Tetragonal CaIr2Sn2 from first principles

The starting structure is a calculated one from the Open Quantum Materials Database.

How was it computed?
r2SCAN: meta-GGA DFT (our DFT code), gave the structure
HSE06: hybrid DFT (our DFT code), at the r2SCAN geometry
PBEsol: plane-wave DFT (our DFT code), relaxed for itself
HISS+SOC: hybrid DFT (our DFT code), at the r2SCAN geometry

Computing times, on virtual CPUs of a shared AMD EPYC server
Method | k-points | One run
r2SCAN (our DFT code) | 7×7×3 | 53 s on 1 CPU
r2SCAN (VASP) | 7×7×3 | not given
PBEsol (our DFT code) | 7×7×3 | 28 s on 1 CPU
SCAN+rVV10 (VASP) | 7×7×3 | not given
r2SCAN+rVV10 (VASP) | 7×7×3 | not given
HSE06 (our DFT code) | 7×7×3 | 51 s on 6 CPUs
HISS+SOC (our DFT code) | 7×7×3 | 3.2 min on 16 CPUs
One run is the wall time to compute the 10-atom cell from scratch, at fixed geometry with those k-points, plus any analysis of its bands, orbitals and charges, which differs between methods.

HSE06 tends to make a metal's bands too wide and its moments too large, so a GGA is often nearer to measurement. HISS+SOC tends to make a metal's bands too wide and its moments too large, so a GGA is often nearer to measurement. HISS is a doubly range-separated hybrid on PBE, with exact exchange only at middle range. The density of states is a broadened average over interpolated bands, and can be 20% or more from the value at the Fermi level itself.

Where are the atoms?
The crystal is tetragonal (P4/nmm). Its primitive cell in extended XYZ format, in Å:
10
Lattice="0 -4.4002 0 4.4002 0 0 0 0 11.0624" pbc="T T T"
Ca 2.2 0 2.633
Ca 0 -2.2 8.429
Sn 0 0 5.531
Sn 2.2 -2.2 5.531
Sn 2.2 0 9.626
Sn 0 -2.2 1.437
Ir 0 0 0
Ir 2.2 -2.2 0
Ir 2.2 0 7.018
Ir 0 -2.2 4.045

What does the calculation predict?
Property | Method and value
Formation energy (eV/atom) | r2SCAN gives −0.498, PBEsol gives −0.429
Volume per atom (Å³) | r2SCAN gives 21.42, PBEsol gives 21.10
Bulk modulus (GPa) | PBEsol gives 122
Density of states at E_F (states/eV per atom) | r2SCAN gives 0.44, HSE06 gives 0.36, PBEsol gives 0.45, HISS+SOC gives 0.34
Highest phonon at Γ (cm⁻¹) | PBEsol gives 227

It has no band gap in r2SCAN. It has none in HSE06 or HISS+SOC either.

What is known of its stability?
At 0 K, PBEsol finds no imaginary vibration at the zone centre.